Relaxed structures: Nb2RuSi2

Films of Nb2RuSi2 with (100) faces were cut to different thicknesses. Each has the bulk's composition, and bare surfaces. Indices refer to the conventional cell of the ordered crystal (P4/mbm). The in-plane lattice was held at the bulk's, and all atoms relaxed.

Nb2RuSi2 (P4/mbm), relaxed in PBEsol:
{"group": "P4/mbm", "cell": {"a": 6.069, "c": 4.05}, "sites": [["Nb", "4g", 0.1601, 0.6601, 0], ["Ru", "2b", 0, 0, 0.5], ["Si", "4h", 0.1391, 0.3609, 0.5]]}

Nb2RuSi2 (P4/mbm), relaxed in r2SCAN+rVV10:
{"group": "P4/mbm", "cell": {"a": 6.079, "c": 4.07}, "sites": [["Nb", "4g", 0.1599, 0.6599, 0], ["Ru", "2b", 0, 0, 0.5], ["Si", "4h", 0.1388, 0.3612, 0.5]]}

The (100) surface of Nb2RuSi2 (P4/mbm), 6.1 Å film, relaxed in r2SCAN:
10
Lattice="6.0881 0 0 0 4.0824 0 0 0 17.9782" pbc="T T F"
Si 2.119 2.041 6.425
Nb 4.558 0 6.802
Ru 6.022 2.041 7.538
Si 3.7 2.041 8.229
Nb 1.865 0 8.332
Nb 4.909 0 9.646
Si 0.656 2.041 9.75
Ru 2.978 2.041 10.44
Nb 1.514 0 11.176
Si 5.163 2.041 11.553

The (100) surface of Nb2RuSi2 (P4/mbm), 6.1 Å film, relaxed in PBEsol:
10
Lattice="6.0694 0 0 0 4.0498 0 0 0 17.9782" pbc="T T F"
Si 2.126 2.025 6.434
Nb 4.523 0 6.809
Ru 6.007 2.025 7.532
Si 3.695 2.025 8.242
Nb 1.857 0 8.335
Nb 4.891 0 9.643
Si 0.66 2.025 9.736
Ru 2.972 2.025 10.446
Nb 1.488 0 11.17
Si 5.161 2.025 11.545

The (100) surface of Nb2RuSi2 (P4/mbm), 6.1 Å film, relaxed in r2SCAN+rVV10:
10
Lattice="6.0781 0 0 0 4.0713 0 0 0 17.9782" pbc="T T F"
Si 2.119 2.036 6.422
Nb 4.548 0 6.798
Ru 6.014 2.036 7.539
Si 3.694 2.036 8.229
Nb 1.859 0 8.332
Nb 4.898 0 9.646
Si 0.655 2.036 9.749
Ru 2.975 2.036 10.44
Nb 1.509 0 11.18
Si 5.158 2.036 11.557

The (100) surface of Nb2RuSi2 (P4/mbm), 9.1 Å film, relaxed in r2SCAN:
15
Lattice="6.0881 0 0 0 4.0824 0 0 0 21.0129" pbc="T T F"
Si 2.131 2.041 6.437
Nb 4.546 0 6.757
Ru 6.034 2.041 7.513
Nb 2.007 0 8.292
Si 3.758 2.041 8.264
Nb 5.059 0 9.52
Si 0.838 2.041 9.667
Ru 3.044 2.041 10.506
Si 5.25 2.041 11.346
Nb 1.029 0 11.493
Nb 4.081 0 12.721
Si 2.33 2.041 12.749
Ru 0.054 2.041 13.5
Nb 1.542 0 14.256
Si 3.957 2.041 14.576

The (100) surface of Nb2RuSi2 (P4/mbm), 9.1 Å film, relaxed in PBEsol:
15
Lattice="6.0694 0 0 0 4.0498 0 0 0 21.0129" pbc="T T F"
Si 2.146 2.025 6.448
Nb 4.51 0 6.766
Ru 6.022 2.025 7.512
Nb 1.999 0 8.31
Si 3.754 2.025 8.28
Nb 5.044 0 9.523
Si 0.837 2.025 9.669
Ru 3.035 2.025 10.506
Si 5.233 2.025 11.344
Nb 1.026 0 11.49
Nb 4.07 0 12.703
Si 2.315 2.025 12.733
Ru 0.048 2.025 13.501
Nb 1.559 0 14.247
Si 3.923 2.025 14.565

The (100) surface of Nb2RuSi2 (P4/mbm), 9.1 Å film, relaxed in r2SCAN+rVV10:
15
Lattice="6.0781 0 0 0 4.0713 0 0 0 21.0129" pbc="T T F"
Si 2.137 2.036 6.435
Nb 4.536 0 6.754
Ru 6.028 2.036 7.515
Nb 2.002 0 8.3
Si 3.754 2.036 8.268
Nb 5.049 0 9.523
Si 0.836 2.036 9.669
Ru 3.039 2.036 10.506
Si 5.242 2.036 11.344
Nb 1.029 0 11.49
Nb 4.077 0 12.713
Si 2.324 2.036 12.745
Ru 0.05 2.036 13.498
Nb 1.543 0 14.259
Si 3.941 2.036 14.578

The (100) surface of Nb2RuSi2 (P4/mbm), 12.1 Å film, relaxed in r2SCAN:
20
Lattice="6.0881 0 0 0 4.0824 0 0 0 24.0476" pbc="T T F"
Si 2.111 2.041 6.423
Nb 4.542 0 6.725
Ru 6.008 2.041 7.512
Si 3.741 2.041 8.243
Nb 2.006 0 8.318
Nb 5.014 0 9.529
Si 0.83 2.041 9.657
Ru 3.039 2.041 10.493
Si 5.236 2.041 11.357
Nb 0.957 0 11.45
Nb 4.001 0 12.597
Si 2.192 2.041 12.691
Ru 6.083 2.041 13.555
Si 3.874 2.041 14.391
Nb 1.97 0 14.519
Nb 5.05 0 15.73
Si 0.697 2.041 15.804
Ru 2.964 2.041 16.536
Nb 1.498 0 17.323
Si 5.155 2.041 17.624

The (100) surface of Nb2RuSi2 (P4/mbm), 12.1 Å film, relaxed in PBEsol:
20
Lattice="6.0694 0 0 0 4.0498 0 0 0 24.0476" pbc="T T F"
Si 2.117 2.025 6.441
Nb 4.501 0 6.748
Ru 5.996 2.025 7.516
Nb 1.991 0 8.328
Si 3.734 2.025 8.267
Nb 5.002 0 9.526
Si 0.83 2.025 9.663
Ru 3.029 2.025 10.501
Si 5.22 2.025 11.354
Nb 0.963 0 11.463
Nb 3.997 0 12.585
Si 2.185 2.025 12.693
Ru 6.063 2.025 13.547
Si 3.865 2.025 14.385
Nb 1.967 0 14.522
Nb 5.026 0 15.719
Si 0.699 2.025 15.78
Ru 2.961 2.025 16.532
Nb 1.466 0 17.299
Si 5.152 2.025 17.607

The (100) surface of Nb2RuSi2 (P4/mbm), 12.1 Å film, relaxed in r2SCAN+rVV10:
20
Lattice="6.0781 0 0 0 4.0713 0 0 0 24.0476" pbc="T T F"
Si 2.113 2.036 6.421
Nb 4.534 0 6.723
Ru 6.001 2.036 7.516
Si 3.736 2.036 8.246
Nb 2 0 8.326
Nb 5.002 0 9.533
Si 0.827 2.036 9.661
Ru 3.034 2.036 10.494
Si 5.227 2.036 11.358
Nb 0.955 0 11.453
Nb 3.994 0 12.595
Si 2.188 2.036 12.689
Ru 6.073 2.036 13.554
Si 3.866 2.036 14.387
Nb 1.963 0 14.515
Nb 5.039 0 15.721
Si 0.697 2.036 15.801
Ru 2.962 2.036 16.531
Nb 1.495 0 17.325
Si 5.152 2.036 17.626
